Relaxed structures: TaSi2

The outermost plane of Ta on both faces of a (0001) film of TaSi2 was replaced by Zr, Nb or Hf. The film has 12 atoms in its cell. They relaxed, at the in-plane lattice that an earlier step gave it.

A (0001) film of TaSi2, about 9 Å thick, with Zr for the outermost Ta, relaxed in PBEsol (GPAW):
12
Lattice="4.7695 0 0 -2.3847 4.1305 0 0 0 19.7158" pbc="T T F"
Zr 2.385 0 6.399
Si -0.012 1.395 6.596
Si 2.397 2.735 6.596
Si 3.603 0.629 8.724
Si -1.218 3.501 8.724
Ta 1.192 2.065 8.823
Ta -1.192 2.065 10.892
Si 1.166 0.629 10.992
Si 1.218 3.501 10.992
Si 0.012 1.395 13.12
Si 2.373 2.735 13.12
Zr 2.385 0 13.317

A (0001) film of TaSi2, about 9 Å thick, with Nb for the outermost Ta, relaxed in PBEsol (GPAW):
12
Lattice="4.7695 0 0 -2.3847 4.1305 0 0 0 19.7158" pbc="T T F"
Si -0.008 1.408 6.54
Si 2.392 2.723 6.54
Nb 2.385 0 6.616
Si 3.621 0.634 8.733
Si -1.237 3.497 8.733
Ta 1.192 2.065 8.809
Ta -1.192 2.065 10.907
Si 1.148 0.634 10.983
Si 1.237 3.497 10.983
Nb 2.385 0 13.1
Si 0.008 1.408 13.175
Si 2.377 2.723 13.175

A (0001) film of TaSi2, about 9 Å thick, with Hf for the outermost Ta, relaxed in PBEsol (GPAW):
12
Lattice="4.7695 0 0 -2.3847 4.1305 0 0 0 19.7158" pbc="T T F"
Hf 2.385 0 6.442
Si -0.005 1.405 6.563
Si 2.39 2.726 6.563
Si 3.607 0.635 8.73
Si -1.222 3.496 8.73
Ta 1.192 2.065 8.809
Ta -1.192 2.065 10.907
Si 1.163 0.635 10.985
Si 1.222 3.496 10.985
Si 0.005 1.405 13.152
Si 2.379 2.726 13.152
Hf 2.385 0 13.274
